Relaxed structures: FeCoGa

In FeCoGa, every Ga atom was replaced by Al, Si, In or Sn. Each began in the structure of FeCoGa, and the atoms and the lattice relaxed within its symmetry.

FeCoGa (P63/mmc), spin-polarized, unstable to distortion according to a learned potential, relaxed in r2SCAN (GPAW):
{"group": "P6_3/mmc", "cell": {"a": 4.109, "c": 4.975}, "sites": [["Co", "2c", "1/3", "2/3", 0.25], ["Fe", "2a", 0, 0, 0], ["Ga", "2d", "1/3", "2/3", 0.75]]}

FeCoAl (P63/mmc), spin-polarized, unstable to distortion according to a learned potential, relaxed in r2SCAN (GPAW) (doubtful):
{"group": "P6_3/mmc", "cell": {"a": 4.115, "c": 4.936}, "sites": [["Al", "2d", "1/3", "2/3", 0.75], ["Co", "2c", "1/3", "2/3", 0.25], ["Fe", "2a", 0, 0, 0]]}

FeCoSi (P63/mmc), spin-polarized, unstable to distortion according to a learned potential, relaxed in r2SCAN (GPAW) (doubtful):
{"group": "P6_3/mmc", "cell": {"a": 3.96, "c": 4.943}, "sites": [["Co", "2c", "1/3", "2/3", 0.25], ["Fe", "2a", 0, 0, 0], ["Si", "2d", "1/3", "2/3", 0.75]]}

FeCoIn (P63/mmc), spin-polarized, unstable to distortion according to a learned potential, relaxed in r2SCAN (GPAW):
{"group": "P6_3/mmc", "cell": {"a": 4.371, "c": 5.212}, "sites": [["Co", "2c", "1/3", "2/3", 0.25], ["Fe", "2a", 0, 0, 0], ["In", "2d", "1/3", "2/3", 0.75]]}

FeCoSn (P63/mmc), spin-polarized, unstable to distortion according to a learned potential, relaxed in PBEsol (VASP):
{"group": "P6_3/mmc", "cell": {"a": 4.294, "c": 5.154}, "sites": [["Co", "2c", "1/3", "2/3", 0.25], ["Fe", "2a", 0, 0, 0], ["Sn", "2d", "1/3", "2/3", 0.75]]}

FeCoSn (P63/mmc), spin-polarized, unstable to distortion according to a learned potential, relaxed in r2SCAN (GPAW):
{"group": "P6_3/mmc", "cell": {"a": 4.349, "c": 5.239}, "sites": [["Co", "2c", "1/3", "2/3", 0.25], ["Fe", "2a", 0, 0, 0], ["Sn", "2d", "1/3", "2/3", 0.75]]}

FeCoSi (P63/mmc), held on the lattice of FeCoGa, spin-polarized, relaxed in PBEsol (VASP):
{"group": "P6_3/mmc", "cell": {"a": 4.054, "c": 4.88}, "sites": [["Co", "2c", "1/3", "2/3", 0.25], ["Fe", "2a", 0, 0, 0], ["Si", "2d", "1/3", "2/3", 0.75]]}

FeCoSi (P63/mmc), held on the lattice of FeCoGa, spin-polarized, relaxed in r2SCAN (GPAW) (doubtful):
{"group": "P6_3/mmc", "cell": {"a": 4.109, "c": 4.975}, "sites": [["Co", "2c", "1/3", "2/3", 0.25], ["Fe", "2a", 0, 0, 0], ["Si", "2d", "1/3", "2/3", 0.75]]}
